Orthorhombic BaFePtP2 from first principles

This crystal was modelled from BaFeNiP2 (I-4m2) by replacing Ni by Pt.

Our DFT code relaxed the cell in PBEsol, with our DFT code's soft PAW datasets, plane waves to 420 eV, Gaussian smearing of 0.1 eV. A copy was also relaxed with the hybrid HSE06 (our DFT code) and the machine-learned potential MACE-MPA-0.

Computing times, on virtual CPUs of a shared AMD EPYC server
Method | k-points | One run
PBEsol (our DFT code) | 6×6×6 | 3.6 min on 1 CPU
MGGAC (VASP) | 6×6×6 | not given
r2SCAN (our DFT code) | 6×6×6 | 3.3 min on 1 CPU
HSE06 (our DFT code) | 6×6×6 | 2 min on 12 CPUs
MACE-MPA-0 | n/a | under 1 s on 1 CPU
PBEsol+DMFT (w2dynamics) | 10×10×10 | not given
One run is the wall time to compute the 10-atom cell from scratch, at fixed geometry with those k-points, plus any analysis of its bands, orbitals and charges, which differs between methods. DMFT's k-points and times are for primitive cells, which can have fewer atoms, and one run covers its bands and all the iterations of its loop.

To within 0.02 Å, the relaxed crystal has the higher symmetry I-4m2. In a test of crystals so near a higher symmetry, about one in twenty had stopped over 1 meV per atom short of its minimum. The formation energy's elemental references include orthorhombic P. HSE06 tends to make a metal's bands too wide and its moments too large, so a GGA is often nearer to measurement. The density of states is a broadened average over interpolated bands, and can be 20% or more from the value at the Fermi level itself. Bulk BaFePtP2 was computed with one antiparallel order, which can lower its symmetry. At its relaxed geometry under PBEsol, the parallel order ends about 60 meV per magnetic atom higher, and no other order was tried.

The crystal is orthorhombic (F222). Its 10-atom cell in extended XYZ format, in Å:
10
Lattice="3.932 3.932 0 -3.9328 3.9328 0 1.9664 -1.9664 6.1361" pbc="T T T"
P 0 3.932 4.296
P 1.966 1.966 1.84
P 0 0 4.296
P -1.966 1.966 1.84
Fe 1.966 3.932 3.068
Fe 1.966 0 3.068
Pt 0 1.966 3.068
Pt 3.932 1.966 3.068
Ba 0 0 0
Ba 0 3.932 0

At 0 K, PBEsol finds no imaginary vibration at the zone centre.

Property | Method and value
Formation energy (eV/atom) | PBEsol gives −0.843, HSE06 gives −0.853, MACE-MPA-0 gives −0.780
Volume per atom (Å³) | PBEsol gives 18.98, HSE06 gives 20.33, MACE-MPA-0 gives 19.85
Bulk modulus (GPa) | PBEsol gives 74, MACE-MPA-0 gives 69
Density of states within 0.4 eV of E_F (states/eV per atom) | PBEsol gives 0.66, HSE06 gives 0.34
Shear modulus (GPa) | PBEsol gives 39, MACE-MPA-0 gives 38

It has no band gap in PBEsol. It has none in HSE06 either. Dynamical mean-field theory (PBEsol+DMFT in w2dynamics; U = 6.6 eV and J = 0.82 eV on Fe d; a static U of 2 eV on P p) describes the paramagnet at 600 K. Such results depend on U and J, and some true Mott insulators stay metals. The paramagnet is a metal whose quasiparticles are damped, so its mass enhancement is rough. It has a mass enhancement of 1.9 and unscreened d moments of up to 0.9 μB.